Relaxed structures: Co3Pd5Ni2

The amount of Ag in Co3Pd5Ni2 was varied, by putting it in place of one Ni atom (site 1 of 2) in cells of 30 and 20 atoms. In each cell the atoms and the lattice relaxed.

Ag substituting for Ni (site 1 of 2) in Co3Pd5Ni2 (P3m1), 16.7% Ag, spin-polarized, relaxed in PBEsol:
{"group": "P31m", "cell": {"a": 4.605, "c": 21.134}, "sites": [["Ag", "1a", 0, 0, 0.1662], ["Co", "1a", 0, 0, 0.7409], ["Co", "2b", "1/3", "2/3", 0.741], ["Co", "3c", 0, 0.62, 0.2557], ["Co", "3c", 0, 0.676, 0.4542], ["Ni", "1a", 0, 0, 0.5426], ["Ni", "2b", "1/3", "2/3", 0.1628], ["Ni", "2b", "1/3", "2/3", 0.5414], ["Pd", "1a", 0, 0, 0.349], ["Pd", "1a", 0, 0, 0.9492], ["Pd", "2b", "1/3", "2/3", 0.3572], ["Pd", "2b", "1/3", "2/3", 0.9486], ["Pd", "3c", 0, 0.6631, 0.0597], ["Pd", "3c", 0, 0.6662, 0.6424], ["Pd", "3c", 0, 0.6668, 0.8381]]}

Ag substituting for Ni (site 1 of 2) in Co3Pd5Ni2 (P3m1), 25% Ag, spin-polarized, relaxed in PBEsol:
20
Lattice="2.6602 0 0 -1.3301 2.3038 0 0 0 42.5457" pbc="T T T"
Pd 1.33 0.768 1.046
Ag 0 0 3.434
Co 1.33 0.768 5.675
Pd 0 0 7.751
Co 1.33 0.768 9.854
Ni 0 0 11.709
Pd 1.33 0.768 13.833
Co 0 0 15.916
Pd 1.33 0.768 17.969
Pd 0 0 20.307
Pd 1.33 0.768 22.648
Ni 0 0 24.751
Co 1.33 0.768 26.593
Pd 0 0 28.7
Co 1.33 0.768 30.806
Ni 0 0 32.656
Pd 1.33 0.768 34.78
Co 0 0 36.862
Pd 1.33 0.768 38.916
Pd 0 0 41.253
